Relaxed structures: NbB2

In NbB2, every B atom was replaced by C or P. Each began in the structure of NbB2, and the atoms and the lattice relaxed within its symmetry.

NbB2 (P6/mmm), relaxed in r2SCAN (our DFT code):
{"group": "P6/mmm", "cell": {"a": 3.101, "c": 3.325}, "sites": [["B", "2d", "1/3", "2/3", 0.5], ["Nb", "1a", 0, 0, 0]]}

NbB2 (P6/mmm), relaxed in LDA (GPAW):
{"group": "P6/mmm", "cell": {"a": 3.07, "c": 3.268}, "sites": [["B", "2d", "1/3", "2/3", 0.5], ["Nb", "1a", 0, 0, 0]]}

NbB2 (P6/mmm), relaxed in MS-B86bl (VASP):
{"group": "P6/mmm", "cell": {"a": 3.101, "c": 3.327}, "sites": [["B", "2d", "1/3", "2/3", 0.5], ["Nb", "1a", 0, 0, 0]]}

NbB2 (P6/mmm), relaxed in MS2 (GPAW):
{"group": "P6/mmm", "cell": {"a": 3.076, "c": 3.346}, "sites": [["B", "2d", "1/3", "2/3", 0.5], ["Nb", "1a", 0, 0, 0]]}

NbB2 (P6/mmm), relaxed in HSE06 (our DFT code):
{"group": "P6/mmm", "cell": {"a": 3.093, "c": 3.298}, "sites": [["B", "2d", "1/3", "2/3", 0.5], ["Nb", "1a", 0, 0, 0]]}

NbB2 (P6/mmm), relaxed in HSEsol (our DFT code):
{"group": "P6/mmm", "cell": {"a": 3.084, "c": 3.277}, "sites": [["B", "2d", "1/3", "2/3", 0.5], ["Nb", "1a", 0, 0, 0]]}

NbC2 (P6/mmm), unstable to distortion according to a learned potential, relaxed in r2SCAN (our DFT code):
{"group": "P6/mmm", "cell": {"a": 3.193, "c": 3.084}, "sites": [["C", "2d", "1/3", "2/3", 0.5], ["Nb", "1a", 0, 0, 0]]}

NbC2 (P6/mmm), unstable to distortion according to a learned potential, relaxed in LDA (GPAW):
{"group": "P6/mmm", "cell": {"a": 3.07, "c": 3.107}, "sites": [["C", "2d", "1/3", "2/3", 0.5], ["Nb", "1a", 0, 0, 0]]}

NbC2 (P6/mmm), unstable to distortion according to a learned potential, relaxed in MS-B86bl (VASP):
{"group": "P6/mmm", "cell": {"a": 3.205, "c": 3.064}, "sites": [["C", "2d", "1/3", "2/3", 0.5], ["Nb", "1a", 0, 0, 0]]}

NbC2 (P6/mmm), unstable to distortion according to a learned potential, relaxed in MS2 (GPAW):
{"group": "P6/mmm", "cell": {"a": 3.194, "c": 3.05}, "sites": [["C", "2d", "1/3", "2/3", 0.5], ["Nb", "1a", 0, 0, 0]]}

NbC2 (P6/mmm), unstable to distortion according to a learned potential, relaxed in HSE06 (our DFT code):
{"group": "P6/mmm", "cell": {"a": 3.141, "c": 3.085}, "sites": [["C", "2d", "1/3", "2/3", 0.5], ["Nb", "1a", 0, 0, 0]]}

NbC2 (P6/mmm), unstable to distortion according to a learned potential, relaxed in HSEsol (our DFT code):
{"group": "P6/mmm", "cell": {"a": 3.106, "c": 3.087}, "sites": [["C", "2d", "1/3", "2/3", 0.5], ["Nb", "1a", 0, 0, 0]]}

NbP2 (P6/mmm), unstable to distortion according to a learned potential, relaxed in r2SCAN (our DFT code):
{"group": "P6/mmm", "cell": {"a": 4.135, "c": 2.994}, "sites": [["Nb", "1a", 0, 0, 0], ["P", "2d", "1/3", "2/3", 0.5]]}

NbP2 (P6/mmm), unstable to distortion according to a learned potential, relaxed in PBEsol (our DFT code):
{"group": "P6/mmm", "cell": {"a": 4.117, "c": 2.933}, "sites": [["Nb", "1a", 0, 0, 0], ["P", "2d", "1/3", "2/3", 0.5]]}

NbP2 (P6/mmm), unstable to distortion according to a learned potential, relaxed in LDA (GPAW):
{"group": "P6/mmm", "cell": {"a": 4.096, "c": 2.914}, "sites": [["Nb", "1a", 0, 0, 0], ["P", "2d", "1/3", "2/3", 0.5]]}

NbP2 (P6/mmm), unstable to distortion according to a learned potential, relaxed in MS-B86bl (VASP):
{"group": "P6/mmm", "cell": {"a": 4.147, "c": 2.943}, "sites": [["Nb", "1a", 0, 0, 0], ["P", "2d", "1/3", "2/3", 0.5]]}

NbP2 (P6/mmm), unstable to distortion according to a learned potential, relaxed in MS2 (GPAW):
{"group": "P6/mmm", "cell": {"a": 4.154, "c": 2.943}, "sites": [["Nb", "1a", 0, 0, 0], ["P", "2d", "1/3", "2/3", 0.5]]}

NbP2 (P6/mmm), unstable to distortion according to a learned potential, relaxed in HSE06 (our DFT code):
{"group": "P6/mmm", "cell": {"a": 4.148, "c": 2.909}, "sites": [["Nb", "1a", 0, 0, 0], ["P", "2d", "1/3", "2/3", 0.5]]}

NbP2 (P6/mmm), unstable to distortion according to a learned potential, relaxed in HSEsol (our DFT code):
{"group": "P6/mmm", "cell": {"a": 4.123, "c": 2.883}, "sites": [["Nb", "1a", 0, 0, 0], ["P", "2d", "1/3", "2/3", 0.5]]}

NbC2 (P6/mmm), held on the lattice of NbB2, relaxed in r2SCAN (our DFT code):
{"group": "P6/mmm", "cell": {"a": 3.101, "c": 3.325}, "sites": [["C", "2d", "1/3", "2/3", 0.5], ["Nb", "1a", 0, 0, 0]]}

NbC2 (P6/mmm), held on the lattice of NbB2, relaxed in LDA (GPAW):
{"group": "P6/mmm", "cell": {"a": 3.07, "c": 3.268}, "sites": [["C", "2d", "1/3", "2/3", 0.5], ["Nb", "1a", 0, 0, 0]]}

NbC2 (P6/mmm), held on the lattice of NbB2, relaxed in MS-B86bl (VASP):
{"group": "P6/mmm", "cell": {"a": 3.101, "c": 3.327}, "sites": [["C", "2d", "1/3", "2/3", 0.5], ["Nb", "1a", 0, 0, 0]]}

NbC2 (P6/mmm), held on the lattice of NbB2, relaxed in MS2 (GPAW):
{"group": "P6/mmm", "cell": {"a": 3.076, "c": 3.347}, "sites": [["C", "2d", "1/3", "2/3", 0.5], ["Nb", "1a", 0, 0, 0]]}

NbC2 (P6/mmm), held on the lattice of NbB2, relaxed in HSE06 (our DFT code):
{"group": "P6/mmm", "cell": {"a": 3.093, "c": 3.298}, "sites": [["C", "2d", "1/3", "2/3", 0.5], ["Nb", "1a", 0, 0, 0]]}

NbC2 (P6/mmm), held on the lattice of NbB2, relaxed in HSEsol (our DFT code):
{"group": "P6/mmm", "cell": {"a": 3.084, "c": 3.277}, "sites": [["C", "2d", "1/3", "2/3", 0.5], ["Nb", "1a", 0, 0, 0]]}
